Relaxed structures: Sn3C2Ge

Hydrostatic pressure was applied to Sn3C2Ge. The atoms and the lattice relaxed at each pressure.

Sn3C2Ge (P3m1), at 4 GPa, relaxed in PBEsol (GPAW):
{"group": "P3m1", "cell": {"a": 3.463, "c": 21.241}, "sites": [["C", "1a", 0, 0, 0.8909], ["C", "1b", "1/3", "2/3", 0.0276], ["C", "1b", "1/3", "2/3", 0.7545], ["C", "1c", "2/3", "1/3", 0.1639], ["Ge", "1a", 0, 0, 0.3607], ["Ge", "1c", "2/3", "1/3", 0.5932], ["Sn", "1a", 0, 0, 0.4943], ["Sn", "1a", 0, 0, 0.9922], ["Sn", "1b", "1/3", "2/3", 0.1289], ["Sn", "1b", "1/3", "2/3", 0.8557], ["Sn", "1c", "2/3", "1/3", 0.266], ["Sn", "1c", "2/3", "1/3", 0.7182]]}

Sn3C2Ge (P3m1), at 8 GPa, relaxed in PBEsol (GPAW):
{"group": "P3m1", "cell": {"a": 3.42, "c": 21.03}, "sites": [["C", "1a", 0, 0, 0.8899], ["C", "1b", "1/3", "2/3", 0.0272], ["C", "1b", "1/3", "2/3", 0.7528], ["C", "1c", "2/3", "1/3", 0.1642], ["Ge", "1a", 0, 0, 0.3663], ["Ge", "1c", "2/3", "1/3", 0.592], ["Sn", "1a", 0, 0, 0.4973], ["Sn", "1a", 0, 0, 0.9914], ["Sn", "1b", "1/3", "2/3", 0.1287], ["Sn", "1b", "1/3", "2/3", 0.8542], ["Sn", "1c", "2/3", "1/3", 0.2665], ["Sn", "1c", "2/3", "1/3", 0.716]]}

Sn3C2Ge (P3m1), at 12 GPa, relaxed in PBEsol (GPAW):
{"group": "P3m1", "cell": {"a": 3.383, "c": 20.862}, "sites": [["C", "1a", 0, 0, 0.8899], ["C", "1b", "1/3", "2/3", 0.0277], ["C", "1b", "1/3", "2/3", 0.7523], ["C", "1c", "2/3", "1/3", 0.1653], ["Ge", "1a", 0, 0, 0.3667], ["Ge", "1c", "2/3", "1/3", 0.5915], ["Sn", "1a", 0, 0, 0.4964], ["Sn", "1a", 0, 0, 0.9913], ["Sn", "1b", "1/3", "2/3", 0.1291], ["Sn", "1b", "1/3", "2/3", 0.8536], ["Sn", "1c", "2/3", "1/3", 0.2674], ["Sn", "1c", "2/3", "1/3", 0.7149]]}
